Computed properties of Sn2SSeTe2 (P3m1)

This crystal was modelled from Hf2SSeTe2 (P3m1; itself made from HfSe2 by substitution) by rearranging the Se and Te atoms into a pattern of space group P3m1, then replacing Hf by Sn.

Method
The geometry is from PBE+D3(BJ) (VASP, 450 eV cutoff) under symmetry constraints. Single-point runs followed with MS2 (GPAW).

Computing times, on virtual CPUs of a shared server
Method | k-points | One run
PBE+D3(BJ) (VASP) | 10×10×1 | not given
MS2 (GPAW) | 10×10×1 | 3.9 min on 8 CPUs
One run is the wall time to compute the 12-atom cell from scratch, at fixed geometry with those k-points, plus any analysis of its bands, orbitals and charges, which differs between methods.

The density of states is a broadened average over interpolated bands, and can be 20% or more from the value at the Fermi level itself. The formation energy's elemental references include the S8 molecule.

Structure
data_Sn2SSeTe2
_symmetry_space_group_name_H-M 'P3m1'
_symmetry_Int_Tables_number 156
_cell_length_a 3.915
_cell_length_b 3.915
_cell_length_c 24.396
_cell_angle_alpha 90
_cell_angle_beta 90
_cell_angle_gamma 120
loop_
_atom_site_label
_atom_site_fract_x
_atom_site_fract_y
_atom_site_fract_z
S1 0.3333 0.6667 0.8245
S2 0.3333 0.6667 0.3123
Se1 0 0 0.9299
Te1 0 0 0.4211
Te2 0 0 0.6885
Te3 0 0 0.1773
Te4 0.3333 0.6667 0.5762
Se2 0.3333 0.6667 0.059
Sn1 0.6667 0.3333 0.994
Sn2 0.6667 0.3333 0.4974
Sn3 0.6667 0.3333 0.7666
Sn4 0.6667 0.3333 0.2532

Properties
Property | PBE+D3(BJ) | MS2
Formation energy (eV/atom) | −0.230 | n/a
Volume per atom (Å³) | 26.98 | n/a
Density of states within 0.4 eV of E_F (states/eV per atom) | 0.41 | 0.35

It has no band gap in PBE+D3(BJ).